Relaxed structures: PtSi

Films of PtSi with (100) faces were cut to different thicknesses. Each has the bulk's composition, and bare surfaces. The in-plane lattice was held at the bulk's, and all atoms relaxed.

The (100) surface of PtSi (Pnma), 8.4 Å film, relaxed in PBEsol (VASP):
12
Lattice="3.6095 0 0 0 5.9227 0 0 0 20.5537" pbc="T T F"
Si 2.707 5.369 6.624
Pt 2.707 1.698 7.515
Pt 0.902 4.082 7.455
Si 0.902 0.473 8.389
Si 2.707 3.419 9.256
Pt 0.902 4.787 10.22
Pt 2.707 1.136 10.333
Si 0.902 2.504 11.298
Si 2.707 5.45 12.164
Pt 0.902 4.225 13.038
Pt 2.707 1.841 13.098
Si 0.902 0.554 13.93

The (100) surface of PtSi (Pnma), 11.1 Å film, relaxed in PBEsol (VASP):
16
Lattice="3.6095 0 0 0 5.9227 0 0 0 23.3403" pbc="T T F"
Si 2.707 5.39 6.607
Pt 2.707 1.705 7.541
Pt 0.902 4.084 7.451
Si 0.902 0.468 8.385
Si 2.707 3.483 9.213
Pt 2.707 1.182 10.335
Pt 0.902 4.849 10.253
Si 0.902 2.53 11.216
Si 2.707 5.491 12.125
Pt 0.902 4.144 13.006
Pt 2.707 1.887 13.088
Si 0.902 0.522 14.128
Si 2.707 3.43 14.955
Pt 0.902 4.666 15.799
Pt 2.707 1.123 15.889
Si 0.902 2.429 16.733
